Relaxed structures: SrPdAgGe2

In SrPdAgGe2, a fraction x of the Pd atoms was replaced by Pt. Every composition used one cell of 10 atoms with 2 of these sites, and the atoms and the lattice relaxed.

SrPdAgGe2 (F222), relaxed in r2SCAN (our DFT code):
{"group": "F222", "cell": {"a": 6.297, "b": 6.315, "c": 10.339}, "sites": [["Ag", "4c", 0.25, 0.25, 0.25], ["Ge", "8g", 0, 0, 0.3784], ["Pd", "4d", 0.25, 0.25, 0.75], ["Sr", "4a", 0, 0, 0]]}

SrPdAgGe2 (F222), relaxed in PBEsol (our DFT code):
{"group": "F222", "cell": {"a": 6.241, "b": 6.262, "c": 10.253}, "sites": [["Ag", "4c", 0.25, 0.25, 0.25], ["Ge", "8g", 0, 0, 0.3774], ["Pd", "4d", 0.25, 0.25, 0.75], ["Sr", "4a", 0, 0, 0]]}

SrPdAgGe2 (F222), relaxed in vdW-DF3-opt1 (Quantum ESPRESSO):
{"group": "F222", "cell": {"a": 6.268, "b": 6.291, "c": 10.252}, "sites": [["Ag", "4c", 0.25, 0.25, 0.25], ["Ge", "8g", 0, 0, 0.3778], ["Pd", "4d", 0.25, 0.25, 0.75], ["Sr", "4a", 0, 0, 0]]}

SrPdAgGe2 (F222), relaxed in HSE06 (our DFT code):
{"group": "F222", "cell": {"a": 6.332, "b": 6.35, "c": 10.28}, "sites": [["Ag", "4c", 0.25, 0.25, 0.25], ["Ge", "8g", 0, 0, 0.378], ["Pd", "4d", 0.25, 0.25, 0.75], ["Sr", "4a", 0, 0, 0]]}

Sr2PdPtAg2Ge4 (C222), relaxed in PBEsol (our DFT code):
{"group": "C222", "cell": {"a": 6.242, "b": 10.261, "c": 6.272}, "sites": [["Ag", "2b", 0, 0.5, 0], ["Ag", "2d", 0, 0, 0.5], ["Ge", "8l", 0.2482, 0.3736, 0.252], ["Pd", "2a", 0, 0, 0], ["Pt", "2c", 0, 0.5, 0.5], ["Sr", "4k", 0.25, 0.25, 0.7503]]}

Sr2PdPtAg2Ge4 (C222), relaxed in vdW-DF3-opt1 (Quantum ESPRESSO):
{"group": "C222", "cell": {"a": 6.275, "b": 10.251, "c": 6.302}, "sites": [["Ag", "2b", 0, 0.5, 0], ["Ag", "2d", 0, 0, 0.5], ["Ge", "8l", 0.2482, 0.3734, 0.252], ["Pd", "2a", 0, 0, 0], ["Pt", "2c", 0, 0.5, 0.5], ["Sr", "4k", 0.25, 0.25, 0.7502]]}

Sr2PdPtAg2Ge4 (C222), relaxed in HSE06 (our DFT code):
{"group": "C222", "cell": {"a": 6.322, "b": 10.284, "c": 6.36}, "sites": [["Ag", "2b", 0, 0.5, 0], ["Ag", "2d", 0, 0, 0.5], ["Ge", "8l", 0.2455, 0.3732, 0.2545], ["Pd", "2a", 0, 0, 0], ["Pt", "2c", 0, 0.5, 0.5], ["Sr", "4k", 0.25, 0.25, 0.7521]]}

SrPtAgGe2 (F222), relaxed in r2SCAN (our DFT code):
{"group": "F222", "cell": {"a": 6.295, "b": 6.321, "c": 10.336}, "sites": [["Ag", "4c", 0.25, 0.25, 0.25], ["Ge", "8g", 0, 0, 0.3758], ["Pt", "4d", 0.25, 0.25, 0.75], ["Sr", "4a", 0, 0, 0]]}

SrPtAgGe2 (F222), relaxed in PBEsol (our DFT code):
{"group": "F222", "cell": {"a": 6.247, "b": 6.274, "c": 10.262}, "sites": [["Ag", "4c", 0.25, 0.25, 0.25], ["Ge", "8g", 0, 0, 0.3755], ["Pt", "4d", 0.25, 0.25, 0.75], ["Sr", "4a", 0, 0, 0]]}

SrPtAgGe2 (F222), relaxed in HSE06 (our DFT code):
{"group": "F222", "cell": {"a": 6.322, "b": 6.343, "c": 10.281}, "sites": [["Ag", "4c", 0.25, 0.25, 0.25], ["Ge", "8g", 0, 0, 0.3755], ["Pt", "4d", 0.25, 0.25, 0.75], ["Sr", "4a", 0, 0, 0]]}
